Crystal record: SrHfSb2Te2 (P4mm)

The starting structure is that of LaSbTe (P4/nmm), with La replaced by equal parts of Sr and Hf in one ordered arrangement.

How was it computed?
Structure relaxed by PBEsol in the program VASP. Relaxed separately: the machine-learned potential PET-OMAD-S and r2SCAN (GPAW).

Computing times, on virtual CPUs of a shared server
Method | k-points | One run
PBEsol (VASP) | 7×7×3 | not given
r2SCAN (GPAW) | 7×7×3 | 4.4 min on 2 CPUs
HSEsol (VASP) | 4×4×2 | not given
PET-OMAD-S | n/a | under 1 s on 1 CPU
One run is the wall time to compute the 6-atom cell from scratch, at fixed geometry with those k-points, plus any analysis of its bands, orbitals and charges, which differs between methods.

Where are the atoms?
The crystal is tetragonal (P4mm). Its primitive cell in JSON:
{"lattice_angstrom": [[4.2248, 0.0, 0.0], [0.0, 4.2248, 0.0], [0.0, 0.0, 9.2794]], "species": ["Sr", "Sb", "Sb", "Te", "Te", "Hf"], "fractional": [[0.0, 0.0, 0.7249], [0.0, 0.5, 0.0275], [0.5, 0.0, 0.0275], [0.0, 0.0, 0.3661], [0.5, 0.5, 0.5863], [0.5, 0.5, 0.2677]]}

What does the calculation predict?
Property | Method and value
Formation energy (eV/atom) | PBEsol gives −0.764, PET-OMAD-S gives −0.784
Volume per atom (Å³) | PBEsol gives 27.60, PET-OMAD-S gives 27.49, r2SCAN gives 28.65
Bulk modulus (GPa) | PBEsol gives 59, PET-OMAD-S gives 49
Highest TO phonon at Γ (cm⁻¹) | PBEsol gives 154, PET-OMAD-S gives 151

It has no band gap in PBEsol.

What is known of its stability?
At 0 K, PBEsol finds no imaginary vibration at the zone centre.